Relaxed structures: CrMnO4

In CrMnO4, every Cr atom was replaced by Ti, V or W. Each began in the structure of CrMnO4, and the atoms and the lattice relaxed within its symmetry.

TiMnO4 (Cmmm), spin-polarized, relaxed in PBE (Quantum ESPRESSO):
{"group": "Cmmm", "cell": {"a": 6.394, "b": 6.457, "c": 2.926}, "sites": [["Mn", "2a", 0, 0, 0], ["O", "4g", 0.2, 0.5, 0], ["O", "4j", 0, 0.1897, 0.5], ["Ti", "2c", 0, 0.5, 0.5]]}

WMnO4 (Cmmm), spin-polarized, relaxed in PBE (Quantum ESPRESSO):
{"group": "Cmmm", "cell": {"a": 6.547, "b": 6.963, "c": 2.966}, "sites": [["Mn", "2a", 0, 0, 0], ["O", "4h", 0.2071, 0, 0.5], ["O", "4i", 0, 0.3071, 0], ["W", "2c", 0, 0.5, 0.5]]}
